Relaxed structures: SnTiS4

In SnTiS4, one Ti atom in 4 was replaced by V or In. All runs used one cell of 24 atoms, in which the atoms and the lattice relaxed.

SnTiS4 (P-3m1), relaxed in r2SCAN+D3(BJ) (VASP):
{"group": "P-3m1", "cell": {"a": 3.547, "c": 11.624}, "sites": [["S", "2d", "1/3", "2/3", 0.3842], ["S", "2d", "1/3", "2/3", 0.871], ["Sn", "1a", 0, 0, 0], ["Ti", "1b", 0, 0, 0.5]]}

SnTiS4 (P-3m1), relaxed in LDA (SIESTA):
{"group": "P-3m1", "cell": {"a": 3.512, "c": 10.95}, "sites": [["S", "2d", "1/3", "2/3", 0.1402], ["S", "2d", "1/3", "2/3", 0.6229], ["Sn", "1a", 0, 0, 0], ["Ti", "1b", 0, 0, 0.5]]}

V substituting for Ti in SnTiS4 (P-3m1), 1 in 4, spin-polarized, relaxed in r2SCAN+D3(BJ) (VASP):
{"group": "P-3m1", "cell": {"a": 7.068, "c": 11.611}, "sites": [["S", "2d", "1/3", "2/3", 0.1297], ["S", "2d", "1/3", "2/3", 0.6164], ["S", "6i", 0.1646, 0.3291, 0.3847], ["S", "6i", 0.1667, 0.3333, 0.8705], ["Sn", "1a", 0, 0, 0], ["Sn", "3e", 0, 0.5, 0], ["Ti", "3f", 0, 0.5, 0.5], ["V", "1b", 0, 0, 0.5]]}

V substituting for Ti in SnTiS4 (P-3m1), 1 in 4, spin-polarized, relaxed in PBE+D3(BJ) (VASP):
{"group": "P-3m1", "cell": {"a": 7.035, "c": 11.309}, "sites": [["S", "2d", "1/3", "2/3", 0.1354], ["S", "2d", "1/3", "2/3", 0.6204], ["S", "6i", 0.1639, 0.3277, 0.3806], ["S", "6i", 0.1667, 0.3333, 0.8648], ["Sn", "1a", 0, 0, 0], ["Sn", "3e", 0, 0.5, 0], ["Ti", "3f", 0, 0.5, 0.5], ["V", "1b", 0, 0, 0.5]]}

V substituting for Ti in SnTiS4 (P-3m1), 1 in 4, spin-polarized, relaxed in LDA (SIESTA):
{"group": "P-3m1", "cell": {"a": 6.987, "c": 10.915}, "sites": [["S", "2d", "1/3", "2/3", 0.1415], ["S", "2d", "1/3", "2/3", 0.624], ["S", "6i", 0.1635, 0.327, 0.3771], ["S", "6i", 0.1667, 0.3334, 0.8587], ["Sn", "1a", 0, 0, 0], ["Sn", "3e", 0, 0.5, 0], ["Ti", "3f", 0, 0.5, 0.5], ["V", "1b", 0, 0, 0.5]]}

In substituting for Ti in SnTiS4 (P-3m1), 1 in 4, spin-polarized, relaxed in r2SCAN+D3(BJ) (VASP):
{"group": "P-3m1", "cell": {"a": 7.205, "c": 11.355}, "sites": [["In", "1b", 0, 0, 0.5], ["S", "2d", "1/3", "2/3", 0.1299], ["S", "2d", "1/3", "2/3", 0.618], ["S", "6i", 0.1666, 0.3333, 0.8695], ["S", "6i", 0.1766, 0.3532, 0.3798], ["Sn", "1a", 0, 0, 0], ["Sn", "3e", 0, 0.5, 0], ["Ti", "3f", 0, 0.5, 0.5]]}

In substituting for Ti in SnTiS4 (P-3m1), 1 in 4, spin-polarized, relaxed in PBE+D3(BJ) (VASP):
{"group": "P-3m1", "cell": {"a": 7.192, "c": 11.079}, "sites": [["In", "1b", 0, 0, 0.5], ["S", "2d", "1/3", "2/3", 0.1352], ["S", "2d", "1/3", "2/3", 0.6217], ["S", "6i", 0.1667, 0.3334, 0.8643], ["S", "6i", 0.1774, 0.3548, 0.3761], ["Sn", "1a", 0, 0, 0], ["Sn", "3e", 0, 0.5, 0], ["Ti", "3f", 0, 0.5, 0.5]]}

In substituting for Ti in SnTiS4 (P-3m1), 1 in 4, spin-polarized, relaxed in LDA (SIESTA):
{"group": "P-3m1", "cell": {"a": 7.158, "c": 10.714}, "sites": [["In", "1b", 0, 0, 0.5], ["S", "2d", "1/3", "2/3", 0.141], ["S", "2d", "1/3", "2/3", 0.6243], ["S", "6i", 0.1667, 0.3334, 0.8586], ["S", "6i", 0.1781, 0.3561, 0.373], ["Sn", "1a", 0, 0, 0], ["Sn", "3e", 0, 0.5, 0], ["Ti", "3f", 0, 0.5, 0.5]]}
